Relaxed structures: Ge3Si5

In Ge3Si5, every Ge atom was replaced by C or Sn. Each began in the structure of Ge3Si5, and the atoms and the lattice relaxed within its symmetry.

C3Si5 (C2/c), relaxed in PBE (GPAW):
{"group": "C2/c", "cell": {"a": 6.731, "b": 9.322, "c": 7.412, "beta": 116.99}, "sites": [["C", "4e", 0, 0.4272, 0.75], ["C", "8f", 0.1562, 0.1972, 0.499], ["Si", "4e", 0, 0.0882, 0.25], ["Si", "8f", 0.0851, 0.3098, 0.9841], ["Si", "8f", 0.2343, 0.4439, 0.2821]]}

Sn3Si5 (C2/c), held on the lattice of Ge3Si5, relaxed in PBE (GPAW):
{"group": "C2/c", "cell": {"a": 7.883, "b": 11.151, "c": 8.817, "beta": 116.56}, "sites": [["Si", "4e", 0, 0.0516, 0.25], ["Si", "8f", 0.1446, 0.3155, 0.0049], ["Si", "8f", 0.2407, 0.0654, 0.7655], ["Sn", "4e", 0, 0.4456, 0.75], ["Sn", "8f", 0.1091, 0.1845, 0.5006]]}
